Trigonal ZrSc3Mo6Cr2 from first principles

ZrSc3Mo6Cr2 was modelled from Hf2Mo3Cr (R-3m) by replacing 25% of the Hf by Zr in an ordered pattern, then replacing Hf by Sc.

How was it computed?
Our DFT code relaxed the cell in r2SCAN, with our DFT code's soft PAW datasets, plane waves to 500 eV, Gaussian smearing of 0.1 eV. A copy was also relaxed with the hybrid HSE06 (our DFT code) and PBEsol (our DFT code).

Computing times, on virtual CPUs of a shared AMD EPYC server
Method | k-points | One run
r2SCAN (our DFT code) | 6×6×6 | 2 min on 1 CPU
PBEsol (our DFT code) | 6×6×6 | 58 s on 1 CPU
revTPSS (VASP) | 6×6×6 | not given
HSE06 (our DFT code) | 6×6×6 | 1.9 min on 12 CPUs
One run is the wall time to compute the 12-atom cell from scratch, at fixed geometry with those k-points, plus any analysis of its bands, orbitals and charges, which differs between methods.

The properties listed below are for a state with no moment on Cr. HSE06 tends to make a metal's bands too wide and its moments too large, so a GGA is often nearer to measurement. The density of states is a broadened average over interpolated bands, and can be 20% or more from the value at the Fermi level itself.

Where are the atoms?
Trigonal, R3m (No. 160, hexagonal axes), with a = 5.306 Å, c = 25.518 Å
Cr 3a (0, 0, 0.9997), 3a (0, 0, 0.5001)
Mo 9b (0.1667, 0.3335, 0.0832), 9b (0.5002, 0.0003, 0.2502)
Zr 3a (0, 0, 0.1870)
Sc 3a (0, 0, 0.6873), 3a (0, 0, 0.3129), 3a (0, 0, 0.8127)

What is known of its stability?
At 0 K, r2SCAN finds no imaginary vibration at the zone centre. In r2SCAN it is unstable against its elements.

What does the calculation predict?
Formation energy (eV/atom): r2SCAN gives 0.062, HSE06 gives 0.237, PBEsol gives 0.005
Volume per atom (Å³): r2SCAN gives 17.28, HSE06 gives 17.09, PBEsol gives 16.86
Bulk modulus (GPa): PBEsol gives 177
Density of states within 0.4 eV of E_F (states/eV per atom): r2SCAN gives 0.97, HSE06 gives 0.78, PBEsol gives 0.99
Shear modulus (GPa): PBEsol gives 56
Debye temperature from elasticity (K): PBEsol gives 359

It has no band gap in r2SCAN. It has none in HSE06 either.